Relaxed structures: Si5GeN8

Biaxial strain was applied to Si5GeN8 in the (001) plane. Positive strain is tensile. Indices refer to the conventional cell of the ordered crystal (Pm). On the hexagonal axes of the simpler crystal in which Ge and Si aren't told apart, (001) is of the type {10-10}. The atoms and the rest of the lattice relaxed, so that the only stress is the imposed one.

Si5GeN8 (Pm), +1.5% biaxial strain in the (001) plane, relaxed in PBE (VASP):
{"group": "Pm", "cell": {"a": 7.708, "b": 2.999, "c": 7.721, "beta": 118.97}, "sites": [["Ge", "1a", 0.4055, 0, 0.2304], ["N", "1a", 0.0336, 0, 0.3353], ["N", "1a", 0.2913, 0, 0.9564], ["N", "1a", 0.6673, 0, 0.6995], ["N", "1a", 0.678, 0, 0.3362], ["N", "1b", 0.3237, 0.5, 0.3038], ["N", "1b", 0.3334, 0.5, 0.6676], ["N", "1b", 0.7075, 0.5, 0.0314], ["N", "1b", 0.966, 0.5, 0.6694], ["Si", "1a", 0.7761, 0, 0.1745], ["Si", "1a", 0.8256, 0, 0.5941], ["Si", "1b", 0.1735, 0.5, 0.4121], ["Si", "1b", 0.225, 0.5, 0.8204], ["Si", "1b", 0.5934, 0.5, 0.769]]}

Si5GeN8 (Pm), +3% biaxial strain in the (001) plane, relaxed in PBE (VASP):
{"group": "Pm", "cell": {"a": 7.676, "b": 3.043, "c": 7.688, "beta": 117.68}, "sites": [["Ge", "1a", 0.4068, 0, 0.23], ["N", "1a", 0.0367, 0, 0.3362], ["N", "1a", 0.2847, 0, 0.9556], ["N", "1a", 0.6648, 0, 0.699], ["N", "1a", 0.6792, 0, 0.3352], ["N", "1b", 0.3278, 0.5, 0.3055], ["N", "1b", 0.3325, 0.5, 0.6687], ["N", "1b", 0.7118, 0.5, 0.0318], ["N", "1b", 0.9631, 0.5, 0.6672], ["Si", "1a", 0.781, 0, 0.1742], ["Si", "1a", 0.824, 0, 0.5919], ["Si", "1b", 0.1753, 0.5, 0.4143], ["Si", "1b", 0.22, 0.5, 0.8208], ["Si", "1b", 0.5924, 0.5, 0.7695]]}

Si5GeN8 (Pm), +4.5% biaxial strain in the (001) plane, relaxed in PBE (VASP):
{"group": "Pm", "cell": {"a": 7.645, "b": 3.088, "c": 7.656, "beta": 116.38}, "sites": [["Ge", "1a", 0.4077, 0, 0.2291], ["N", "1a", 0.0396, 0, 0.3371], ["N", "1a", 0.2785, 0, 0.955], ["N", "1a", 0.6626, 0, 0.699], ["N", "1a", 0.6802, 0, 0.3345], ["N", "1b", 0.3312, 0.5, 0.3063], ["N", "1b", 0.3317, 0.5, 0.6697], ["N", "1b", 0.7159, 0.5, 0.0321], ["N", "1b", 0.9604, 0.5, 0.6653], ["Si", "1a", 0.7858, 0, 0.174], ["Si", "1a", 0.8226, 0, 0.5898], ["Si", "1b", 0.1769, 0.5, 0.4164], ["Si", "1b", 0.2151, 0.5, 0.8212], ["Si", "1b", 0.5918, 0.5, 0.7703]]}

Si5GeN8 (Pm), +4.5% biaxial strain in the (001) plane, other dimensions held, relaxed in PBE (VASP):
{"group": "Pm", "cell": {"a": 7.829, "b": 3.088, "c": 7.843, "beta": 118.05}, "sites": [["Ge", "1a", 0.4056, 0, 0.2268], ["N", "1a", 0.038, 0, 0.336], ["N", "1a", 0.2849, 0, 0.9525], ["N", "1a", 0.6661, 0, 0.7023], ["N", "1a", 0.679, 0, 0.3365], ["N", "1b", 0.3266, 0.5, 0.3022], ["N", "1b", 0.3326, 0.5, 0.6675], ["N", "1b", 0.7114, 0.5, 0.0346], ["N", "1b", 0.962, 0.5, 0.6675], ["Si", "1a", 0.7817, 0, 0.1778], ["Si", "1a", 0.8223, 0, 0.5934], ["Si", "1b", 0.1774, 0.5, 0.4127], ["Si", "1b", 0.2192, 0.5, 0.8174], ["Si", "1b", 0.5933, 0.5, 0.7727]]}
